Relaxed structures: Si3C5

Biaxial strain was applied to Si3C5 in the (001) plane. Positive strain is tensile. Indices refer to the conventional cell of the ordered crystal (P-43m). The atoms and the rest of the lattice relaxed, so that the only stress is the imposed one.

Si3C5 (P-43m), -0.75% biaxial strain in the (001) plane, relaxed in PBE (VASP):
{"group": "P-42m", "cell": {"a": 4.171, "c": 4.22}, "sites": [["C", "1d", 0.5, 0.5, 0], ["C", "4n", 0.271, 0.271, 0.2289], ["Si", "1a", 0, 0, 0], ["Si", "2f", 0, 0.5, 0.5]]}

Si3C5 (P-43m), -1.5% biaxial strain in the (001) plane, relaxed in PBE (VASP):
{"group": "P-42m", "cell": {"a": 4.139, "c": 4.238}, "sites": [["C", "1d", 0.5, 0.5, 0], ["C", "4n", 0.2711, 0.2711, 0.2286], ["Si", "1a", 0, 0, 0], ["Si", "2f", 0, 0.5, 0.5]]}

Si3C5 (P-43m), -2.25% biaxial strain in the (001) plane, relaxed in PBE (VASP):
{"group": "P-42m", "cell": {"a": 4.108, "c": 4.255}, "sites": [["C", "1d", 0.5, 0.5, 0], ["C", "4n", 0.2712, 0.2712, 0.2284], ["Si", "1a", 0, 0, 0], ["Si", "2f", 0, 0.5, 0.5]]}

Si3C5 (P-43m), -2.25% biaxial strain in the (001) plane, other dimensions held, relaxed in PBE (VASP):
{"group": "P-42m", "cell": {"a": 4.108, "c": 4.202}, "sites": [["C", "1d", 0.5, 0.5, 0], ["C", "4n", 0.2715, 0.2715, 0.2283], ["Si", "1a", 0, 0, 0], ["Si", "2f", 0, 0.5, 0.5]]}
